Relaxed structures: TaNbAl2

In TaNbAl2, one Ta atom in 8 was replaced by Mo or W. All runs used one cell of 32 atoms, in which the atoms and the lattice relaxed.

Mo substituting for Ta in TaNbAl2 (P4/mmm), 1 in 8, relaxed in r2SCAN (VASP):
{"group": "I4/mmm", "cell": {"a": 11.253, "c": 8.348}, "sites": [["Al", "16k", 0.1252, 0.3748, 0.25], ["Al", "16m", 0.1239, 0.1239, 0.2493], ["Mo", "2a", 0, 0, 0], ["Nb", "8i", 0, 0.248, 0], ["Nb", "8j", 0, 0.2489, 0.5], ["Ta", "2b", 0, 0, 0.5], ["Ta", "4c", 0, 0.5, 0], ["Ta", "8h", 0.2497, 0.2497, 0]]}

Mo substituting for Ta in TaNbAl2 (P4/mmm), 1 in 8, relaxed in PBEsol (VASP):
{"group": "I4/mmm", "cell": {"a": 11.187, "c": 8.333}, "sites": [["Al", "16k", 0.1251, 0.3749, 0.25], ["Al", "16m", 0.1239, 0.1239, 0.2491], ["Mo", "2a", 0, 0, 0], ["Nb", "8i", 0, 0.248, 0], ["Nb", "8j", 0, 0.249, 0.5], ["Ta", "2b", 0, 0, 0.5], ["Ta", "4c", 0, 0.5, 0], ["Ta", "8h", 0.2497, 0.2497, 0]]}

W substituting for Ta in TaNbAl2 (P4/mmm), 1 in 8, relaxed in r2SCAN (VASP):
{"group": "I4/mmm", "cell": {"a": 11.252, "c": 8.349}, "sites": [["Al", "16k", 0.1252, 0.3748, 0.25], ["Al", "16m", 0.1237, 0.1237, 0.2491], ["Nb", "8i", 0, 0.2473, 0], ["Nb", "8j", 0, 0.2487, 0.5], ["Ta", "2b", 0, 0, 0.5], ["Ta", "4c", 0, 0.5, 0], ["Ta", "8h", 0.2499, 0.2499, 0], ["W", "2a", 0, 0, 0]]}

W substituting for Ta in TaNbAl2 (P4/mmm), 1 in 8, relaxed in PBEsol (VASP):
{"group": "I4/mmm", "cell": {"a": 11.187, "c": 8.334}, "sites": [["Al", "16k", 0.1252, 0.3748, 0.25], ["Al", "16m", 0.1238, 0.1238, 0.2491], ["Nb", "8i", 0, 0.2474, 0], ["Nb", "8j", 0, 0.2488, 0.5], ["Ta", "2b", 0, 0, 0.5], ["Ta", "4c", 0, 0.5, 0], ["Ta", "8h", 0.25, 0.25, 0], ["W", "2a", 0, 0, 0]]}
